Crystal record: BaSr2MgP2O (I4mm)

This crystal was modelled from BaSr2CaSb2O (I4mm) by replacing Ca by Mg, then replacing Sb by P.

How was it computed?
Structure relaxed by HSE06 in the program VASP. Relaxed separately: r2SCAN (VASP) and the machine-learned potential MACE-MPA-0.

Computing times, on virtual CPUs of a shared Intel Xeon server
Method | k-points | One run
HSE06 (VASP) | 3×3×3 | 6.3 min on 4 CPUs
r2SCAN (VASP) | 8×8×8 | 4.8 min on 2 CPUs
r2SCAN (VASP, second run) | 8×8×8 | 9.5 min on 1 CPU
TASK (VASP) | 8×8×8 | 6.9 min on 1 CPU
MACE-MPA-0 | n/a | under 1 s on 1 CPU
One run is the wall time to compute the 7-atom cell from scratch, at fixed geometry with those k-points, plus any analysis of its bands, orbitals and charges, which differs between methods. Semilocal runs correct the energies, forces and stresses of HSE06 (VASP) for a coarse k-mesh, and a single run's time leaves them out.

A machine-learned potential finds that this structure, once disturbed, distorts and gains at least 35 meV per atom. The formation energy's elemental references include orthorhombic P. The HSE06 k-mesh is coarse, which can put its gap about 0.05 eV off.

Where are the atoms?
The crystal is tetragonal (I4mm). Its primitive cell in extended XYZ format, in Å:
7
Lattice="0 -4.8674 0 -4.8674 0 0 2.4337 -2.4337 -7.5395" pbc="T T T"
O -2.434 -2.434 -4.266
Mg -2.434 -2.434 -2.242
Sr -2.434 -4.867 -4.718
Sr 0 -2.434 -4.718
P 0 -4.867 -7.125
P 0 -4.867 -2.988
Ba 0 -4.867 -0.138

Sr has 2 O at 2.48 and 2 P at 2.99 Å.

What does the calculation predict?
Property | HSE06 | r2SCAN | MACE-MPA-0
Band gap (eV) | 2.13 | 1.76 | n/a
Formation energy (eV/atom) | −1.413 | −1.533 | −1.308
Volume per atom (Å³) | 25.52 | 25.63 | 26.00
Harmonic-mean electron mass (m_e) | n/a | 0.356 | n/a
Harmonic-mean hole mass (m_e) | 0.46 | 0.50 | n/a

In HSE06 the gap is nearly direct; the valence edge is mainly P p. Local-orbital PBEsol in the program SIESTA disagrees on the harmonic-mean electron mass, giving 0.179 m_e.

What is known of its stability?
At 0 K, MACE-MPA-0 finds it unstable, with imaginary vibration at the zone centre (down to 145i cm⁻¹).